Monoclinic Ti2CoAl4 from first principles

The starting structure is that of Al (Fm-3m), with 2/7 of the Al replaced by Ti and 1/7 of the Al replaced by Co in one ordered arrangement.

How was it computed?
Our DFT code relaxed the cell in r2SCAN, with our DFT code's soft PAW datasets, plane waves to 500 eV, Gaussian smearing of 0.1 eV. That geometry also served for PBEsol+SOC (VASP). A copy was also relaxed with the hybrid HSE06 (our DFT code) and the machine-learned potential PET-OMat-S.

Computing times, on virtual CPUs of a shared AMD EPYC server
Method | k-points | One run
r2SCAN (our DFT code) | 12×12×5 | 1.9 min on 1 CPU
r2SCAN (VASP) | 12×12×5 | not given
PBEsol+SOC (VASP) | 12×12×5 | not given
MS-PBEl (VASP) | 12×12×5 | not given
r2SCAN+rVV10 (our DFT code) | 12×12×5 | 2.6 min on 2 CPUs
HSE06 (our DFT code) | 10×10×4 | 98 s on 4 CPUs
HSE12s (our DFT code) | 10×10×4 | 2 min on 4 CPUs
PET-OMat-S | n/a | under 1 s on 1 CPU
One run is the wall time to compute the 7-atom cell from scratch, at fixed geometry with those k-points, plus any analysis of its bands, orbitals and charges, which differs between methods.

The properties listed below are for a state with no moment on Co. HSE06 tends to make a metal's bands too wide and its moments too large, so a GGA is often nearer to measurement. The density of states is a broadened average over interpolated bands, and can be 20% or more from the value at the Fermi level itself.

Where are the atoms?
Monoclinic, Cm (No. 8), with a = 9.975 Å, b = 3.029 Å, c = 6.943 Å, β = 98.6°
Al 2a (0.399, 0, 0.279), 2a (0.855, 0, 0.584), 2a (0.295, 0, 0.886), 2a (0.584, 0, 0.711)
Ti 2a (0.021, 0, 0.014), 2a (0.138, 0, 0.411)
Co 2a (0.707, 0, 0.114)

What is known of its stability?
At 0 K, PET-OMat-S finds no imaginary vibration in a supercell of 28 atoms.

What does the calculation predict?
Property | r2SCAN | HSE06 | PBEsol+SOC | PET-OMat-S
Formation energy (eV/atom) | −0.295 | −0.228 | n/a | −0.315
Volume per atom (Å³) | 14.82 | 14.83 | n/a | 15.08
Bulk modulus (GPa) | n/a | n/a | n/a | 110
Density of states at E_F (states/eV per atom) | 0.66 | 0.44 | 0.73 | n/a

It has no band gap in r2SCAN, and the states at the Fermi level are mainly Ti d and Co d. It has none in HSE06 or HSE12s either. The force field EAM has no result, as it relaxes the crystal to another structure.